Relaxed structures: AgSrLaTeO6

In AgSrLaTeO6, every Ag atom was replaced by Na, K or Cu. Each began in the structure of AgSrLaTeO6, and the atoms and the lattice relaxed within its symmetry.

AgSrLaTeO6 (F-43m), unstable to distortion according to a learned potential, relaxed in PBE:
{"group": "F-43m", "cell": {"a": 8.368}, "sites": [["Ag", "4a", 0, 0, 0], ["La", "4d", 0.25, 0.25, 0.75], ["O", "24f", 0, 0, 0.2682], ["Sr", "4c", 0.25, 0.25, 0.25], ["Te", "4b", 0, 0, 0.5]]}

NaSrLaTeO6 (F-43m), unstable to distortion according to a learned potential, relaxed in r2SCAN:
{"group": "F-43m", "cell": {"a": 8.069}, "sites": [["La", "4d", 0.25, 0.25, 0.75], ["Na", "4a", 0, 0, 0], ["O", "24f", 0, 0, 0.2644], ["Sr", "4c", 0.25, 0.25, 0.25], ["Te", "4b", 0, 0, 0.5]]}

KSrLaTeO6 (F-43m), unstable to distortion according to a learned potential, relaxed in r2SCAN:
{"group": "F-43m", "cell": {"a": 8.429}, "sites": [["K", "4a", 0, 0, 0], ["La", "4d", 0.25, 0.25, 0.75], ["O", "24f", 0, 0, 0.2747], ["Sr", "4c", 0.25, 0.25, 0.25], ["Te", "4b", 0, 0, 0.5]]}

CuSrLaTeO6 (F-43m), unstable to distortion according to a learned potential, relaxed in r2SCAN:
{"group": "F-43m", "cell": {"a": 8.019}, "sites": [["Cu", "4a", 0, 0, 0], ["La", "4d", 0.25, 0.25, 0.75], ["O", "24f", 0, 0, 0.2576], ["Sr", "4c", 0.25, 0.25, 0.25], ["Te", "4b", 0, 0, 0.5]]}

KSrLaTeO6 (F-43m), held on the lattice of AgSrLaTeO6, relaxed in PBE:
{"group": "F-43m", "cell": {"a": 8.368}, "sites": [["K", "4a", 0, 0, 0], ["La", "4d", 0.25, 0.25, 0.75], ["O", "24f", 0, 0, 0.2723], ["Sr", "4c", 0.25, 0.25, 0.25], ["Te", "4b", 0, 0, 0.5]]}

KSrLaTeO6 (F-43m), held on the lattice of AgSrLaTeO6, relaxed in r2SCAN:
{"group": "F-43m", "cell": {"a": 8.288}, "sites": [["K", "4a", 0, 0, 0], ["La", "4d", 0.25, 0.25, 0.75], ["O", "24f", 0, 0, 0.2729], ["Sr", "4c", 0.25, 0.25, 0.25], ["Te", "4b", 0, 0, 0.5]]}
